La2Fe2AlB2 (C2/c)

The starting structure is that of La2Os2AlB2 (C2/c), with Os replaced by Fe.

Method
VASP relaxed the atoms and the lattice in PBE, with PBE PAW potentials (B, Al, Fe_pv, La), a 520 eV cutoff, Gaussian smearing of 0.1 eV and 5×5×3 k-points along the computed cell's own vectors. The spins are collinear and spin–orbit coupling is left out, so no moment has an orbital part. An atom's moment is the part within a sphere round it, so the atoms' moments needn't add up to the cell's.

Computing times, on virtual CPUs of a shared server
Method | k-points | Work | Runs | Total CPU time
PBE (VASP) | 5×5×3 | 1 cell of 28 atoms, relaxed | 5 | 20 h
A total includes any relaxation, mostly from another method's geometry, and further runs for band edges, spin states, other properties or references, whose cells and meshes can differ.

The PBE formation energy is against the pure elements, each relaxed by the same method, and has no fitted corrections. In a test on known compounds, such values lay typically 0.05 eV per atom from measured enthalpies, and over 0.18 in one case of ten. It doesn't show whether the crystal is stable against other compounds.

Structure
The crystal is monoclinic, C2/c (No. 15), with a = 16.120 Å, b = 5.936 Å, c = 10.143 Å, β = 112.7°. These and the sites are of the conventional cell, and the computed one has 28 atoms.

Element | Site | Position | Spin moment in PBE (μB)
B | 8f | 0.1124, 0.3819, 0.4381 | 0.00
B | 8f | 0.3060, 0.4066, 0.1074 | 0.00
Al | 8f | 0.0696, 0.1067, 0.0995 | 0.00
Fe | 8f | 0.0814, 0.0773, 0.3713 | 0.00
Fe | 8f | 0.1733, 0.3356, 0.0089 | 0.00
La | 8f | 0.2477, 0.3337, 0.3460 | 0.00
La | 8f | 0.0567, 0.6077, 0.1663 | 0.00

Results
Net spin moment of the 28-atom cell: PBE gives 0.00 μB
Formation energy: PBE gives −0.219 eV/atom
Volume: PBE gives 15.99 Å³ per atom

In PBE the state given has no atom with a moment of 0.1 μB or more, and no gap or one of under 0.1 eV. Its spins started with sizes of 3 μB on Fe. The crystal was first relaxed from a start with parallel spins, and two other patterns of signs were then tried at that geometry. Both ended with much the same moments as the first. An order that wasn't tried may lie lower. The relaxation kept the symmetry of the atoms and their starting spins. Any distortions of under 0.02 Å were then averaged out.